Relaxed structures: Cs2PbSn2Te4

In Cs2PbSn2Te4, a fraction x of the Sn atoms was replaced by Ge. Every composition used one cell of 9 atoms with 2 of these sites, and the atoms and the lattice relaxed.

Cs2PbSn2Te4 (C2/m), relaxed in HSE06 (VASP):
{"group": "C2/m", "cell": {"a": 18.977, "b": 4.488, "c": 9.696, "beta": 117.16}, "sites": [["Cs", "4i", 0.1192, 0, 0.5487], ["Pb", "2a", 0, 0, 0], ["Sn", "4i", 0.1989, 0.5, 0.0456], ["Te", "4i", 0.0414, 0.5, 0.7995], ["Te", "4i", 0.1878, 0, 0.2392]]}

Cs2PbSn2Te4 (C2/m), relaxed in PBEsol (GPAW):
{"group": "C2/m", "cell": {"a": 18.499, "b": 4.416, "c": 9.52, "beta": 117.26}, "sites": [["Cs", "4i", 0.1177, 0, 0.5498], ["Pb", "2a", 0, 0, 0], ["Sn", "4i", 0.2013, 0.5, 0.0466], ["Te", "4i", 0.04, 0.5, 0.7955], ["Te", "4i", 0.1897, 0, 0.246]]}

Cs2PbSn2Te4 (C2/m), relaxed in r2SCAN (VASP):
{"group": "C2/m", "cell": {"a": 18.946, "b": 4.491, "c": 9.714, "beta": 117.39}, "sites": [["Cs", "4i", 0.1177, 0, 0.5476], ["Pb", "2a", 0, 0, 0], ["Sn", "4i", 0.2003, 0.5, 0.0476], ["Te", "4i", 0.0417, 0.5, 0.7992], ["Te", "4i", 0.1889, 0, 0.2424]]}

Cs2PbSnGeTe4 (Cm), relaxed in PBEsol (GPAW):
{"group": "Cm", "cell": {"a": 18.226, "b": 4.323, "c": 9.481, "beta": 116.93}, "sites": [["Cs", "2a", 0.1181, 0, 0.5485], ["Cs", "2a", 0.3821, 0.5, 0.4579], ["Ge", "2a", 0.2988, 0, 0.9489], ["Pb", "2a", 0.0003, 0, 0.0022], ["Sn", "2a", 0.2081, 0.5, 0.0419], ["Te", "2a", 0.0426, 0.5, 0.7962], ["Te", "2a", 0.1918, 0, 0.2441], ["Te", "2a", 0.3088, 0.5, 0.7655], ["Te", "2a", 0.4492, 0, 0.195]]}

Cs2PbSnGeTe4 (Cm), relaxed in r2SCAN (VASP):
{"group": "Cm", "cell": {"a": 18.709, "b": 4.399, "c": 9.653, "beta": 117.12}, "sites": [["Cs", "2a", 0.1185, 0, 0.5482], ["Cs", "2a", 0.382, 0.5, 0.4585], ["Ge", "2a", 0.3011, 0, 0.9494], ["Pb", "2a", 0, 0, 0.0012], ["Sn", "2a", 0.2056, 0.5, 0.0428], ["Te", "2a", 0.0434, 0.5, 0.7984], ["Te", "2a", 0.1905, 0, 0.241], ["Te", "2a", 0.3099, 0.5, 0.7687], ["Te", "2a", 0.449, 0, 0.1917]]}

Cs2PbGe2Te4 (C2/m), relaxed in PBEsol (GPAW):
{"group": "C2/m", "cell": {"a": 17.98, "b": 4.232, "c": 9.444, "beta": 116.72}, "sites": [["Cs", "4i", 0.1174, 0, 0.5384], ["Ge", "4i", 0.2077, 0.5, 0.0451], ["Pb", "2a", 0, 0, 0], ["Te", "4i", 0.0529, 0.5, 0.8048], ["Te", "4i", 0.1937, 0, 0.2323]]}
